Crystal record: FeCoSb2PS (Pm)

FeCoSb2PS was built from Co2Sb2PS (Pm; itself made from CoSbS by substitution) by making a 1 + 1 superlattice of Co and Fe (001) planes (on the ordered crystal's own axes).

The geometry is from PBEsol (VASP, 450 eV cutoff) under symmetry constraints. Single-point runs followed with TPSS (VASP). Values from the machine-learned potential PET-OMat-S follow a separate relaxation.

Computing times, on virtual CPUs of a shared server
Method | k-points | One run
PBEsol (VASP) | 12×8×7 | 3.1 min on 8 CPUs
TPSS (VASP) | 12×8×7 | 8.9 min on 8 CPUs
PET-OMat-S | n/a | under 1 s on 1 CPU
One run is the wall time to compute the 6-atom cell from scratch, at fixed geometry with those k-points, plus any analysis of its bands, orbitals and charges, which differs between methods.

A machine-learned potential finds that this structure, once disturbed, distorts and gains at least 22 meV per atom. The formation energy's elemental references include orthorhombic P and the S8 molecule. The spins were started parallel, and another order may lie lower.

Property | PBEsol | PET-OMat-S | TPSS
Formation energy (eV/atom) | −0.373 | −0.262 | n/a
Spin moment per atom (μB) | 0.12 | n/a | 0.13
Volume per atom (Å³) | 16.18 | 16.98 | n/a
Bulk modulus (GPa) | n/a | 110 | n/a

It has no band gap in PBEsol, and the states at the Fermi level are mainly Fe d and Co d.

At 0 K, PET-OMat-S finds it unstable, with imaginary vibration in a supercell of 24 atoms (down to 119i cm⁻¹).

data_FeCoSb2PS
_symmetry_space_group_name_H-M 'Pm'
_symmetry_Int_Tables_number 6
_cell_length_a 5.049
_cell_length_b 3.258
_cell_length_c 5.903
_cell_angle_alpha 90
_cell_angle_beta 90.24
_cell_angle_gamma 90
loop_
_atom_site_label
_atom_site_fract_x
_atom_site_fract_y
_atom_site_fract_z
P1 0.5451 0 0.3534
S1 0.4513 0.5 0.8584
Fe1 0.7088 0 0.0031
Co1 0.2975 0.5 0.5031
Sb1 0.9388 0 0.6295
Sb2 0.0584 0.5 0.1371